Relaxed structures: GaAl2Sb3

Hydrostatic pressure was applied to GaAl2Sb3. The atoms and the lattice relaxed at each pressure.

GaAl2Sb3 (I-4m2), relaxed in r2SCAN (VASP):
{"group": "I-4m2", "cell": {"a": 4.366, "c": 18.468}, "sites": [["Al", "4e", 0, 0, 0.3338], ["Ga", "2a", 0, 0, 0], ["Sb", "2d", 0, 0.5, 0.75], ["Sb", "4f", 0, 0.5, 0.0827]]}

GaAl2Sb3 (I-4m2), relaxed in MS0 (VASP):
{"group": "I-4m2", "cell": {"a": 4.379, "c": 18.459}, "sites": [["Al", "4e", 0, 0, 0.334], ["Ga", "2a", 0, 0, 0], ["Sb", "2d", 0, 0.5, 0.75], ["Sb", "4f", 0, 0.5, 0.0822]]}

GaAl2Sb3 (I-4m2), relaxed in sX-LDA (VASP):
{"group": "I-4m2", "cell": {"a": 4.296, "c": 18.174}, "sites": [["Al", "4e", 0, 0, 0.3335], ["Ga", "2a", 0, 0, 0], ["Sb", "2d", 0, 0.5, 0.75], ["Sb", "4f", 0, 0.5, 0.0834]]}

GaAl2Sb3 (I-4m2), relaxed in HSE06 (VASP):
{"group": "I-4m2", "cell": {"a": 4.357, "c": 18.474}, "sites": [["Al", "4e", 0, 0, 0.3336], ["Ga", "2a", 0, 0, 0], ["Sb", "2d", 0, 0.5, 0.75], ["Sb", "4f", 0, 0.5, 0.0829]]}

GaAl2Sb3 (I-4m2), relaxed in PBEsol+D3 (SIESTA):
{"group": "I-4m2", "cell": {"a": 4.345, "c": 18.365}, "sites": [["Al", "4e", 0, 0, 0.3337], ["Ga", "2a", 0, 0, 0], ["Sb", "2d", 0, 0.5, 0.75], ["Sb", "4f", 0, 0.5, 0.0829]]}

GaAl2Sb3 (I-4m2), at 0.5 GPa, relaxed in r2SCAN (VASP):
{"group": "I-4m2", "cell": {"a": 4.353, "c": 18.414}, "sites": [["Al", "4e", 0, 0, 0.3338], ["Ga", "2a", 0, 0, 0], ["Sb", "2d", 0, 0.5, 0.75], ["Sb", "4f", 0, 0.5, 0.0827]]}

GaAl2Sb3 (I-4m2), at 0.5 GPa, relaxed in PBEsol (VASP):
{"group": "I-4m2", "cell": {"a": 4.342, "c": 18.347}, "sites": [["Al", "4e", 0, 0, 0.3339], ["Ga", "2a", 0, 0, 0], ["Sb", "2d", 0, 0.5, 0.75], ["Sb", "4f", 0, 0.5, 0.0825]]}

GaAl2Sb3 (I-4m2), at 0.5 GPa, relaxed in MS0 (VASP):
{"group": "I-4m2", "cell": {"a": 4.366, "c": 18.406}, "sites": [["Al", "4e", 0, 0, 0.334], ["Ga", "2a", 0, 0, 0], ["Sb", "2d", 0, 0.5, 0.75], ["Sb", "4f", 0, 0.5, 0.0822]]}

GaAl2Sb3 (I-4m2), at 0.5 GPa, relaxed in HSE06 (VASP):
{"group": "I-4m2", "cell": {"a": 4.344, "c": 18.42}, "sites": [["Al", "4e", 0, 0, 0.3337], ["Ga", "2a", 0, 0, 0], ["Sb", "2d", 0, 0.5, 0.75], ["Sb", "4f", 0, 0.5, 0.0829]]}

GaAl2Sb3 (I-4m2), at 0.5 GPa, relaxed in PBEsol+D3 (SIESTA):
{"group": "I-4m2", "cell": {"a": 4.333, "c": 18.31}, "sites": [["Al", "4e", 0, 0, 0.3337], ["Ga", "2a", 0, 0, 0], ["Sb", "2d", 0, 0.5, 0.75], ["Sb", "4f", 0, 0.5, 0.0829]]}

GaAl2Sb3 (I-4m2), at 1 GPa, relaxed in r2SCAN (VASP):
{"group": "I-4m2", "cell": {"a": 4.341, "c": 18.362}, "sites": [["Al", "4e", 0, 0, 0.3338], ["Ga", "2a", 0, 0, 0], ["Sb", "2d", 0, 0.5, 0.75], ["Sb", "4f", 0, 0.5, 0.0827]]}

GaAl2Sb3 (I-4m2), at 1 GPa, relaxed in PBEsol (VASP):
{"group": "I-4m2", "cell": {"a": 4.329, "c": 18.293}, "sites": [["Al", "4e", 0, 0, 0.3339], ["Ga", "2a", 0, 0, 0], ["Sb", "2d", 0, 0.5, 0.75], ["Sb", "4f", 0, 0.5, 0.0825]]}

GaAl2Sb3 (I-4m2), at 1 GPa, relaxed in MS0 (VASP):
{"group": "I-4m2", "cell": {"a": 4.354, "c": 18.356}, "sites": [["Al", "4e", 0, 0, 0.334], ["Ga", "2a", 0, 0, 0], ["Sb", "2d", 0, 0.5, 0.75], ["Sb", "4f", 0, 0.5, 0.0822]]}

GaAl2Sb3 (I-4m2), at 1 GPa, relaxed in HSE06 (VASP):
{"group": "I-4m2", "cell": {"a": 4.332, "c": 18.368}, "sites": [["Al", "4e", 0, 0, 0.3337], ["Ga", "2a", 0, 0, 0], ["Sb", "2d", 0, 0.5, 0.75], ["Sb", "4f", 0, 0.5, 0.0829]]}

GaAl2Sb3 (I-4m2), at 1 GPa, relaxed in PBEsol+D3 (SIESTA):
{"group": "I-4m2", "cell": {"a": 4.321, "c": 18.259}, "sites": [["Al", "4e", 0, 0, 0.3337], ["Ga", "2a", 0, 0, 0], ["Sb", "2d", 0, 0.5, 0.75], ["Sb", "4f", 0, 0.5, 0.0829]]}

GaAl2Sb3 (I-4m2), at 1.5 GPa, relaxed in r2SCAN (VASP):
{"group": "I-4m2", "cell": {"a": 4.329, "c": 18.311}, "sites": [["Al", "4e", 0, 0, 0.3338], ["Ga", "2a", 0, 0, 0], ["Sb", "2d", 0, 0.5, 0.75], ["Sb", "4f", 0, 0.5, 0.0827]]}

GaAl2Sb3 (I-4m2), at 1.5 GPa, relaxed in PBEsol (VASP):
{"group": "I-4m2", "cell": {"a": 4.317, "c": 18.241}, "sites": [["Al", "4e", 0, 0, 0.3339], ["Ga", "2a", 0, 0, 0], ["Sb", "2d", 0, 0.5, 0.75], ["Sb", "4f", 0, 0.5, 0.0825]]}

GaAl2Sb3 (I-4m2), at 1.5 GPa, relaxed in MS0 (VASP):
{"group": "I-4m2", "cell": {"a": 4.342, "c": 18.309}, "sites": [["Al", "4e", 0, 0, 0.334], ["Ga", "2a", 0, 0, 0], ["Sb", "2d", 0, 0.5, 0.75], ["Sb", "4f", 0, 0.5, 0.0821]]}

GaAl2Sb3 (I-4m2), at 1.5 GPa, relaxed in sX-LDA (VASP):
{"group": "I-4m2", "cell": {"a": 4.261, "c": 18.032}, "sites": [["Al", "4e", 0, 0, 0.3335], ["Ga", "2a", 0, 0, 0], ["Sb", "2d", 0, 0.5, 0.75], ["Sb", "4f", 0, 0.5, 0.0833]]}

GaAl2Sb3 (I-4m2), at 1.5 GPa, relaxed in HSE06 (VASP):
{"group": "I-4m2", "cell": {"a": 4.32, "c": 18.318}, "sites": [["Al", "4e", 0, 0, 0.3337], ["Ga", "2a", 0, 0, 0], ["Sb", "2d", 0, 0.5, 0.75], ["Sb", "4f", 0, 0.5, 0.0829]]}

GaAl2Sb3 (I-4m2), at 1.5 GPa, relaxed in PBEsol+D3 (SIESTA):
{"group": "I-4m2", "cell": {"a": 4.309, "c": 18.208}, "sites": [["Al", "4e", 0, 0, 0.3337], ["Ga", "2a", 0, 0, 0], ["Sb", "2d", 0, 0.5, 0.75], ["Sb", "4f", 0, 0.5, 0.0829]]}
